Relaxed structures: MoN

In MoN at 10 GPa, every N atom was replaced by C or P. Each began in the structure of MoN, and the atoms and the lattice relaxed at 10 GPa within its symmetry.

MoC (P63/mmc), at 10 GPa, relaxed in PBE (Quantum ESPRESSO):
{"group": "P6_3/mmc", "cell": {"a": 2.881, "c": 5.673}, "sites": [["C", "2d", "1/3", "2/3", 0.75], ["Mo", "2a", 0, 0, 0]]}

MoP (P63/mmc), at 10 GPa, relaxed in PBE (Quantum ESPRESSO):
{"group": "P6_3/mmc", "cell": {"a": 3.17, "c": 6.395}, "sites": [["Mo", "2a", 0, 0, 0], ["P", "2d", "1/3", "2/3", 0.75]]}
